Relaxed structures: Al7P4Sb3

In Al7P4Sb3, a fraction x of the Sb atoms was replaced by As. Every composition used one cell of 14 atoms with 3 of these sites, and the atoms and the lattice relaxed.

Al7P4Sb3 (R3), relaxed in r2SCAN (VASP):
{"group": "R3", "cell": {"a": 10.779, "c": 9.988}, "sites": [["Al", "3a", 0, 0, 0.0067], ["Al", "9b", 0.0628, 0.2317, 0.6812], ["Al", "9b", 0.1304, 0.7179, 0.983], ["P", "3a", 0, 0, 0.767], ["P", "9b", 0.1438, 0.7125, 0.7443], ["Sb", "9b", 0.0503, 0.241, 0.417]]}

Al7P4Sb3 (R3), relaxed in vdW-DF2 (VASP):
{"group": "R3", "cell": {"a": 11.023, "c": 10.212}, "sites": [["Al", "3a", 0, 0, 0.0062], ["Al", "9b", 0.0628, 0.2318, 0.6814], ["Al", "9b", 0.13, 0.7175, 0.9829], ["P", "3a", 0, 0, 0.7667], ["P", "9b", 0.1431, 0.7127, 0.7444], ["Sb", "9b", 0.0503, 0.2411, 0.4169]]}

Al7P4Sb3 (R3), relaxed in revTPSS (VASP):
{"group": "R3", "cell": {"a": 10.779, "c": 9.991}, "sites": [["Al", "3a", 0, 0, 0.0074], ["Al", "9b", 0.0629, 0.2313, 0.6815], ["Al", "9b", 0.1301, 0.7178, 0.9824], ["P", "3a", 0, 0, 0.768], ["P", "9b", 0.144, 0.7124, 0.7438], ["Sb", "9b", 0.0501, 0.2408, 0.4171]]}

Al7P4Sb2As (P1), relaxed in PBEsol (VASP):
14
Lattice="1.1532 -4.3483 5.3233 -6.9574 0.0005 0.0038 1.159 -4.3471 -5.3236" pbc="T T T"
P -5.825 -3.518 -3.044
As -2.289 -5.291 -2.305
Al -1.038 -3.171 -2.13
Al -4.674 -5.065 -1.654
P 1.148 -7.158 -1.508
Al -1.156 -6.95 -0.894
Al -4.63 -8.639 -0.007
P -1.114 -2.046 -0.009
Sb -4.628 -4.004 0.749
Al -3.366 -1.693 0.681
Sb -1.173 -5.934 1.543
Al -0.11 -3.523 1.562
Al -3.616 -5.74 2.464
P -3.527 -4.654 4.579

Al7P4Sb2As (P1), relaxed in vdW-DF2 (VASP):
14
Lattice="1.1813 -4.4493 5.4478 -7.121 0.0014 0.0034 1.1864 -4.4496 -5.4492" pbc="T T T"
P -5.956 -3.59 -3.11
As -2.342 -5.417 -2.362
Al -1.058 -3.237 -2.188
Al -4.797 -5.18 -1.689
P 1.172 -7.324 -1.553
Al -1.182 -7.115 -0.91
Al -4.74 -8.848 -0.008
P -1.141 -2.099 -0.004
Al -3.447 -1.739 0.692
Sb -4.743 -4.1 0.768
Sb -1.2 -6.068 1.58
Al -0.109 -3.604 1.6
Al -3.692 -5.869 2.518
P -3.603 -4.766 4.682

Al7P4Sb2As (P1), relaxed in revTPSS (VASP):
14
Lattice="1.1548 -4.3556 5.3321 -6.9679 0.0001 0.0037 1.1604 -4.3543 -5.3323" pbc="T T T"
P -5.834 -3.526 -3.048
As -2.293 -5.3 -2.309
Al -1.041 -3.177 -2.133
Al -4.681 -5.075 -1.657
P 1.149 -7.169 -1.511
Al -1.159 -6.961 -0.897
Al -4.638 -8.653 -0.007
P -1.116 -2.048 -0.009
Al -3.371 -1.695 0.684
Sb -4.634 -4.011 0.75
Sb -1.176 -5.944 1.545
Al -0.111 -3.528 1.563
Al -3.622 -5.752 2.469
P -3.532 -4.661 4.587

Al7P4SbAs2 (P1), relaxed in PBEsol (VASP):
14
Lattice="1.1444 -4.2972 5.2612 -6.885 0.0008 -0.0002 1.1441 -4.2941 -5.2586" pbc="T T T"
P -5.754 -3.431 -3.03
As -2.26 -5.191 -2.254
Al -1.071 -3.041 -2.194
Al -4.649 -5.014 -1.656
P 1.101 -7.1 -1.492
Al -1.145 -6.792 -0.759
Al -4.574 -8.557 -0.015
P -1.108 -2.064 -0.016
Sb -4.598 -3.986 0.748
Al -3.339 -1.683 0.689
As -1.159 -5.868 1.533
Al -0.177 -3.613 1.545
Al -3.437 -5.664 2.398
P -3.454 -4.573 4.52

Al7P4As3 (R3), relaxed in PBEsol (VASP):
{"group": "R3", "cell": {"a": 10.399, "c": 9.629}, "sites": [["Al", "3a", 0, 0, 0.0024], ["Al", "9b", 0.0525, 0.2361, 0.6711], ["Al", "9b", 0.1391, 0.7156, 0.9948], ["As", "9b", 0.0487, 0.2392, 0.4167], ["P", "3a", 0, 0, 0.7555], ["P", "9b", 0.1433, 0.7136, 0.7482]]}

Al7P4As3 (R3), relaxed in vdW-DF2 (VASP):
{"group": "R3", "cell": {"a": 10.622, "c": 9.835}, "sites": [["Al", "3a", 0, 0, 0.0024], ["Al", "9b", 0.0531, 0.2359, 0.6717], ["Al", "9b", 0.1386, 0.7157, 0.9942], ["As", "9b", 0.0489, 0.2394, 0.4166], ["P", "3a", 0, 0, 0.7559], ["P", "9b", 0.1431, 0.7136, 0.7481]]}

Al7P4As3 (R3), relaxed in revTPSS (VASP):
{"group": "R3", "cell": {"a": 10.414, "c": 9.643}, "sites": [["Al", "3a", 0, 0, 0.0023], ["Al", "9b", 0.0524, 0.2361, 0.671], ["Al", "9b", 0.1392, 0.7156, 0.9949], ["As", "9b", 0.0487, 0.2392, 0.4167], ["P", "3a", 0, 0, 0.7554], ["P", "9b", 0.1433, 0.7137, 0.7482]]}
